Relaxed structures: Li4Co3OF8

One point defect at a time was put into Li4Co3OF8: Li vacancy (site 4 of 4); F vacancy (site 6 of 8); Co vacancy (site 1 of 3). The perfect cell has 48 atoms. Its lattice was held, and the atoms relaxed.

Li4Co3OF8 (Cm), spin-polarized, relaxed in PBEsol:
{"group": "Cm", "cell": {"a": 9.581, "b": 2.815, "c": 11.254, "beta": 101.19}, "sites": [["Co", "2a", 0.0729, 0.5, 0.2994], ["Co", "2a", 0.2364, 0, 0.8712], ["Co", "2a", 0.4168, 0, 0.7322], ["F", "2a", 0.0168, 0.5, 0.4759], ["F", "2a", 0.0807, 0, 0.7119], ["F", "2a", 0.1224, 0.5, 0.9522], ["F", "2a", 0.1285, 0, 0.1696], ["F", "2a", 0.2152, 0, 0.3936], ["F", "2a", 0.3102, 0.5, 0.6008], ["F", "2a", 0.3647, 0, 0.0497], ["F", "2a", 0.415, 0.5, 0.2742], ["Li", "2a", 0.1496, 0, 0.5556], ["Li", "2a", 0.2703, 0.5, 0.1261], ["Li", "2a", 0.3694, 0.5, 0.4412], ["Li", "2a", 0.4923, 0.5, 0.0085], ["O", "2a", 0.3662, 0.5, 0.8375]]}

A neutral Li vacancy (site 4 of 4) in Li4Co3OF8 (Cm), 48-atom cell, spin-polarized, relaxed in PBEsol:
47
Lattice="-0.9295 -4.2225 -4.6994 0.9295 -4.2225 4.6994 -11.2545 0 -0.0005" pbc="T T T"
F -8.821 -4.222 -3.964
F -2.716 -4.222 -3.411
Li -6.908 -4.222 -3.298
F -5.033 -4.222 -2.648
Co -10.333 -4.222 -2.51
Li -1.878 -5.593 -2.199
Li -1.878 -2.852 -2.199
F -7.128 -5.634 -1.761
F -7.128 -2.811 -1.761
F -0.813 -6.938 -1.379
F -0.813 -1.507 -1.379
O -9.66 -5.602 -1.27
F -0.798 -4.222 -1.314
O -9.66 -2.843 -1.27
Li -5.208 -5.623 -1.21
Li -5.208 -2.822 -1.21
Co -8.432 -7.042 -0.789
F -3.259 -5.63 -0.777
Co -8.401 -4.222 -0.766
F -3.259 -2.815 -0.777
Co -8.432 -1.403 -0.789
Li -0.157 -5.724 -0.073
Li -0.157 -2.721 -0.073
F -5.326 -7.036 0.172
F -5.33 -4.222 0.183
F -5.326 -1.409 0.172
Co -3.237 -7.045 0.706
Co -3.206 -4.222 0.703
Co -3.237 -1.4 0.706
F -7.871 -5.64 0.752
F -7.871 -2.805 0.752
F -10.338 -6.998 1.111
F -10.338 -1.447 1.111
F -1.68 -5.649 1.189
F -10.433 -4.222 1.15
F -1.68 -2.796 1.189
Li -5.963 -5.626 1.414
Li -5.963 -2.819 1.414
F -4.025 -5.629 2.036
F -4.025 -2.816 2.036
Co -9.393 -5.651 2.24
Co -9.393 -2.794 2.24
Li -0.803 -4.222 2.731
F -6.162 -4.222 2.947
O -8.686 -4.222 3.306
Li -4.262 -4.222 3.483
F -2.316 -4.222 3.914

A neutral F vacancy (site 6 of 8) in Li4Co3OF8 (Cm), 48-atom cell, spin-polarized, relaxed in PBEsol:
47
Lattice="-0.9295 -4.2225 -4.6994 0.9295 -4.2225 4.6994 -11.2545 0 -0.0005" pbc="T T T"
F -2.586 -4.222 -3.501
Li -6.706 -4.222 -3.211
Co -10.317 -4.222 -2.598
F -4.896 -4.222 -2.638
Li -1.854 -5.63 -2.158
Li -1.854 -2.815 -2.158
F -7.078 -5.607 -1.808
F -7.078 -2.838 -1.808
F -0.818 -7.035 -1.292
O -9.677 -5.614 -1.328
F -0.827 -4.222 -1.294
O -9.677 -2.831 -1.328
F -0.818 -1.41 -1.292
Li -5.208 -5.643 -1.186
Li -5.208 -2.802 -1.186
Co -8.407 -4.222 -0.991
F -3.256 -5.629 -0.784
F -3.256 -2.816 -0.784
Co -8.461 -7.1 -0.672
Co -8.461 -1.345 -0.672
Li -0.102 -5.608 -0.106
Li -0.102 -2.837 -0.106
F -5.317 -7.057 0.195
F -5.347 -4.222 0.203
F -5.317 -1.388 0.195
Co -3.212 -7.033 0.698
F -7.863 -5.744 0.737
Co -3.251 -4.222 0.703
F -7.863 -2.701 0.737
Co -3.212 -1.412 0.698
F -10.526 -7.035 1.098
F -10.469 -4.222 1.133
F -10.526 -1.41 1.098
F -1.672 -5.625 1.206
F -1.672 -2.82 1.206
Li -6 -5.659 1.446
Li -6 -2.786 1.446
F -4.028 -5.626 2.046
F -4.028 -2.819 2.046
Co -9.368 -5.652 2.203
Co -9.368 -2.793 2.203
Li -0.917 -4.222 2.523
F -6.189 -4.222 3.051
O -8.747 -4.222 3.42
Li -4.275 -4.222 3.495
F -2.308 -4.222 3.914
Li 0.781 -4.222 4.599

A neutral Co vacancy (site 1 of 3) in Li4Co3OF8 (Cm), 48-atom cell, spin-polarized, relaxed in PBEsol:
47
Lattice="-0.9295 -4.2225 -4.6994 0.9295 -4.2225 4.6994 -11.2545 0 -0.0005" pbc="T T T"
F -8.914 -4.222 -3.928
F -2.574 -4.222 -3.464
Li -7.018 -4.222 -3.042
F -4.956 -4.222 -2.664
Co -10.165 -4.222 -2.28
Li -1.847 -5.643 -2.17
Li -1.847 -2.802 -2.17
F -7.055 -5.788 -1.863
F -7.055 -2.657 -1.863
O -9.674 -5.784 -1.472
O -9.674 -2.661 -1.472
F -0.837 -7.052 -1.252
F -0.725 -4.222 -1.279
F -0.837 -1.393 -1.252
Li -5.255 -5.638 -1.226
Li -5.255 -2.807 -1.226
Co -8.317 -6.931 -0.76
F -3.225 -5.631 -0.795
F -3.225 -2.814 -0.795
Co -8.317 -1.514 -0.76
Li -0.132 -5.675 -0.06
Li -0.132 -2.77 -0.06
F -5.312 -7.034 0.16
F -5.309 -4.222 0.17
F -5.312 -1.411 0.16
Co -3.264 -7.031 0.7
Co -3.243 -4.222 0.68
Co -3.264 -1.414 0.7
F -7.905 -5.763 0.783
F -7.905 -2.682 0.783
F -10.436 -6.956 1.135
F -10.373 -4.222 1.119
F -10.436 -1.489 1.135
F -1.638 -5.62 1.208
F -1.638 -2.825 1.208
Li -6.028 -5.649 1.361
Li -6.028 -2.796 1.361
F -3.985 -5.603 2.019
F -3.985 -2.842 2.019
Co -9.379 -5.591 2.194
Co -9.379 -2.854 2.194
Li -0.976 -4.222 2.588
F -6.26 -4.222 2.995
O -8.828 -4.222 3.311
Li -4.314 -4.222 3.511
F -2.322 -4.222 3.937
Li 0.824 -4.222 4.664
